Relaxed structures: FeAl6Si2

In FeAl6Si2, one Si atom in 6 was replaced by Ga or Ge. All runs used one cell of 27 atoms, in which the atoms and the lattice relaxed.

FeAl6Si2 (started in P-62m), relaxed in r2SCAN+SOC:
{"group": "P31m", "cell": {"a": 6.645, "c": 3.562}, "sites": [["Al", "3c", 0, 0.2473, 0.5], ["Al", "3c", 0, 0.6287, 0], ["Fe", "1a", 0, 0, 0.0001], ["Si", "2b", "1/3", "2/3", 0.4999]]}

Ga substituting for Si in FeAl6Si2 (P-62m), 1 in 6, relaxed in r2SCAN:
{"group": "R3", "cell": {"a": 11.579, "c": 10.615}, "sites": [["Al", "9b", 0.0814, 0.8319, 0.8336], ["Al", "9b", 0.082, 0.5834, 0.8338], ["Al", "9b", 0.0821, 0.8316, 0.4993], ["Al", "9b", 0.2061, 0.4517, 0.6678], ["Al", "9b", 0.2065, 0.4527, 0.9991], ["Al", "9b", 0.2092, 0.4563, 0.3331], ["Fe", "9b", 0.0001, 0.6671, 0.6667], ["Ga", "3a", 0, 0, 0.1658], ["Si", "3a", 0, 0, 0.4952], ["Si", "3a", 0, 0, 0.8391], ["Si", "9b", 0.0018, 0.3336, 0.5]]}

Ga substituting for Si in FeAl6Si2 (P-62m), 1 in 6, relaxed in PBEsol:
{"group": "R3", "cell": {"a": 11.603, "c": 10.559}, "sites": [["Al", "9b", 0.0817, 0.8324, 0.1669], ["Al", "9b", 0.0823, 0.5833, 0.1673], ["Al", "9b", 0.0824, 0.8321, 0.8324], ["Al", "9b", 0.2057, 0.4525, 0.001], ["Al", "9b", 0.2058, 0.4532, 0.3327], ["Al", "9b", 0.2091, 0.0849, 0.9996], ["Fe", "9b", 0.0002, 0.6664, 0.6667], ["Ga", "3a", 0, 0, 0.4994], ["Si", "3a", 0, 0, 0.1725], ["Si", "3a", 0, 0, 0.8283], ["Si", "9b", 0.0017, 0.3336, 0.8333]]}

Ga substituting for Si in FeAl6Si2 (P-62m), 1 in 6, relaxed in r2SCAN+SOC:
{"group": "R3", "cell": {"a": 11.585, "c": 10.599}, "sites": [["Al", "9b", 0.0814, 0.8321, 0.8336], ["Al", "9b", 0.0821, 0.8318, 0.4992], ["Al", "9b", 0.0822, 0.5834, 0.8339], ["Al", "9b", 0.2059, 0.4515, 0.6678], ["Al", "9b", 0.2062, 0.4524, 0.9992], ["Al", "9b", 0.2091, 0.4562, 0.333], ["Fe", "9b", 0.0002, 0.6671, 0.6667], ["Ga", "3a", 0, 0, 0.166], ["Si", "3a", 0, 0, 0.4947], ["Si", "3a", 0, 0, 0.8391], ["Si", "9b", 0.0019, 0.3336, 0.5]]}

Ge substituting for Si in FeAl6Si2 (P-62m), 1 in 6, relaxed in r2SCAN:
{"group": "R3", "cell": {"a": 11.527, "c": 10.734}, "sites": [["Al", "9b", 0.0813, 0.5852, 0.1677], ["Al", "9b", 0.0816, 0.8314, 0.1672], ["Al", "9b", 0.0825, 0.8318, 0.8319], ["Al", "9b", 0.2059, 0.4519, 0.9988], ["Al", "9b", 0.2062, 0.4522, 0.3346], ["Al", "9b", 0.2084, 0.0858, 0.9999], ["Fe", "9b", 0.0003, 0.6662, "2/3"], ["Ge", "3a", 0, 0, 0.4995], ["Si", "3a", 0, 0, 0.1691], ["Si", "3a", 0, 0, 0.8313], ["Si", "9b", 0.0002, 0.333, 0.5]]}

Ge substituting for Si in FeAl6Si2 (P-62m), 1 in 6, relaxed in PBEsol:
{"group": "R3", "cell": {"a": 11.551, "c": 10.665}, "sites": [["Al", "9b", 0.0812, 0.5846, 0.8342], ["Al", "9b", 0.082, 0.8319, 0.8338], ["Al", "9b", 0.0828, 0.8322, 0.4986], ["Al", "9b", 0.206, 0.4535, 0.6656], ["Al", "9b", 0.2063, 0.4539, 0.0011], ["Al", "9b", 0.2075, 0.0844, 0.6667], ["Fe", "9b", 0.0003, 0.6662, 0.3333], ["Ge", "3a", 0, 0, 0.1661], ["Si", "3a", 0, 0, 0.498], ["Si", "3a", 0, 0, 0.8359], ["Si", "9b", 0.0001, 0.3331, 0.1667]]}

Ge substituting for Si in FeAl6Si2 (P-62m), 1 in 6, relaxed in r2SCAN+SOC:
{"group": "R3", "cell": {"a": 11.528, "c": 10.725}, "sites": [["Al", "9b", 0.0811, 0.5851, 0.8343], ["Al", "9b", 0.0817, 0.8314, 0.8338], ["Al", "9b", 0.0825, 0.8318, 0.4986], ["Al", "9b", 0.2062, 0.4523, 0.6655], ["Al", "9b", 0.2066, 0.4527, 0.0012], ["Al", "9b", 0.2082, 0.0858, 0.6666], ["Fe", "9b", 0.0002, 0.6662, 0.3333], ["Ge", "3a", 0, 0, 0.1661], ["Si", "3a", 0, 0, 0.4982], ["Si", "3a", 0, 0, 0.8356], ["Si", "9b", 0.0002, 0.333, 0.1667]]}
